Computed properties of LaScB2Se6 (R-3)

LaScB2Se6 was modelled from LuScB2S6 (R-3; itself made from LuBO3 by substitution) by replacing Lu by La, then replacing S by Se.

VASP relaxed the cell in r2SCAN, with PBE PAW potentials (B, Sc_sv, Se, La), a 520 eV cutoff, Gaussian smearing of 0.02 eV. A copy was also relaxed with PBEsol (VASP) and the machine-learned potential MACE-MPA-0.

Computing times, on virtual CPUs of a shared Intel Xeon server
Method | k-points | One run
r2SCAN (VASP) | 5×5×5 | 7.7 min on 2 CPUs
PBEsol (VASP) | 5×5×5 | 5.1 min on 1 CPU
SCAN (VASP) | 5×5×5 | 15 min on 1 CPU
MACE-MPA-0 | n/a | under 1 s on 1 CPU
One run is the wall time to compute the 10-atom cell from scratch, at fixed geometry with those k-points, plus any analysis of its bands, orbitals and charges, which differs between methods.

Property | r2SCAN | PBEsol | MACE-MPA-0
Band gap (eV) | 1.83 | 1.44 | n/a
Formation energy (eV/atom) | −1.055 | −0.824 | −0.881
Volume per atom (Å³) | 25.53 | 24.84 | 25.71
Bulk modulus (GPa) | n/a | n/a | 51
Harmonic-mean electron mass (m_e) | 1.042 | 0.922 | n/a
Harmonic-mean hole mass (m_e) | 0.56 | 0.49 | n/a

In r2SCAN the gap is indirect; the valence edge is mainly Se p; the conduction edge is mainly Sc d.

At 0 K, MACE-MPA-0 finds a vibration that is very soft or unstable.

data_LaScB2Se6
_symmetry_space_group_name_H-M 'R-3'
_symmetry_Int_Tables_number 148
_cell_length_a 6.478
_cell_length_b 6.478
_cell_length_c 21.074
_cell_angle_alpha 90
_cell_angle_beta 90
_cell_angle_gamma 120
loop_
_atom_site_label
_atom_site_fract_x
_atom_site_fract_y
_atom_site_fract_z
B1 0 0 0.2416
Se1 0.0242 0.3122 0.2443
Sc1 0 0 0.5
La1 0 0 0

La has 6 Se at 3.04 Å; Sc has 6 Se at 2.71 Å; B has 3 Se at 1.95 Å.